Relaxed structures: HfTi2N3

One point defect at a time was put into HfTi2N3: N vacancy (site 1 of 2); Hf-on-Ti antisite. The perfect cell has 30 atoms. Its lattice was held, and the atoms relaxed.

A neutral N vacancy (site 1 of 2) in HfTi2N3 (Immm), 30-atom cell, relaxed in PBE (Quantum ESPRESSO):
{"group": "C2/m", "cell": {"a": 10.241, "b": 9.264, "c": 7.562, "beta": 119.57}, "sites": [["Hf", "2b", 0, 0.5, 0], ["Hf", "4i", 0.0991, 0, 0.3997], ["Hf", "4i", 0.2019, 0.5, 0.803], ["N", "4h", 0, 0.1723, 0.5], ["N", "4i", 0.1009, 0, 0.9036], ["N", "4i", 0.2, 0.5, 0.3008], ["N", "8j", 0.0995, 0.329, 0.8985], ["N", "8j", 0.2013, 0.1691, 0.3007], ["Ti", "4g", 0, 0.1726, 0], ["Ti", "8j", 0.1038, 0.3242, 0.3942], ["Ti", "8j", 0.2021, 0.1697, 0.7998]]}

A neutral Hf-on-Ti antisite in HfTi2N3 (Immm), 30-atom cell, relaxed in PBE (Quantum ESPRESSO):
30
Lattice="4.633 2.1807 -4.6318 4.633 2.1807 4.6318 6.1774 -4.3614 0" pbc="T T T"
N 7.722 0 -4.618
Hf 4.633 2.181 -4.596
N 9.257 -2.187 -3.053
N 6.187 2.187 -3.053
Ti 6.162 -0.009 -3.047
Ti 9.281 0.009 -3.047
Ti 7.753 -2.144 -1.565
N 4.638 0.009 -1.573
N 7.722 0 -1.594
N 10.805 -0.009 -1.573
Ti 7.69 2.144 -1.565
Ti 4.633 2.181 -1.611
N 6.175 -2.186 -0.005
N 9.245 -2.181 -0.018
Hf 3.08 -0.022 -0.013
Hf 6.188 -0.021 -0.014
Hf 9.256 0.021 -0.014
Hf 12.364 0.022 -0.013
N 6.199 2.181 -0.018
N 9.269 2.186 -0.005
Ti 7.683 -2.164 1.591
N 4.636 -0.03 1.582
N 7.722 0 1.572
N 10.807 0.03 1.582
Hf 4.633 2.181 1.557
Ti 7.76 2.164 1.591
N 9.253 -2.183 3.073
Ti 6.206 -0.028 3.055
Ti 9.237 0.028 3.055
N 6.191 2.183 3.073
